Cubic RhCu from first principles

This crystal was modelled from RhCu (P-6m2; itself made from Rh by substitution) by rearranging the Cu and Rh atoms into a pattern of space group Pmma, then relaxing it anew from the CsCl type structure.

The geometry is from PBE (VASP, 500 eV cutoff) under symmetry constraints. Single-point runs followed with r2SCAN (VASP). Values from the machine-learned potential PET-OMat-S follow a separate relaxation.

Computing times, on virtual CPUs of a shared server
Method | k-points | One run
PBE (VASP) | 12×12×12 | 27 s on 1 CPU
r2SCAN (VASP) | 12×12×12 | 1.8 min on 1 CPU
PET-OMat-S | n/a | under 1 s on 1 CPU
One run is the wall time to compute the 2-atom cell from scratch, at fixed geometry with those k-points, plus any analysis of its bands, orbitals and charges, which differs between methods.

A machine-learned potential finds that this structure, once disturbed, distorts and gains at least 41 meV per atom. Bulk RhCu (CsCl type) was computed with parallel spins. At its relaxed geometry under PBE, the lower of two antiparallel starts ends about 30 meV per magnetic atom higher, and no other order was tried.

Property | Method and value
Formation energy (eV/atom) | PBE gives 0.157, PET-OMat-S gives 0.159
Spin moment per atom (μB) | PBE gives 0.50, r2SCAN gives 0.58
Volume per atom (Å³) | PBE gives 13.21, PET-OMat-S gives 13.09
Bulk modulus (GPa) | PBE gives 184, PET-OMat-S gives 173

It has no band gap in PBE, and the states at the Fermi level are mainly Rh d and Cu d. PBEsol in the program GPAW disagrees on the spin moment per atom, giving 0.25 μB.

At 0 K, PBE finds no imaginary vibration at the zone centre, though PET-OMat-S finds it unstable, with imaginary vibration in a supercell of 16 atoms (down to 45i cm⁻¹). In PBE another structure, of space group R-3m, lies 92 meV/atom lower.

data_RhCu
_symmetry_space_group_name_H-M 'Pm-3m'
_symmetry_Int_Tables_number 221
_cell_length_a 2.978
_cell_length_b 2.978
_cell_length_c 2.978
_cell_angle_alpha 90
_cell_angle_beta 90
_cell_angle_gamma 90
loop_
_atom_site_label
_atom_site_fract_x
_atom_site_fract_y
_atom_site_fract_z
Cu1 0 0 0
Rh1 0.5 0.5 0.5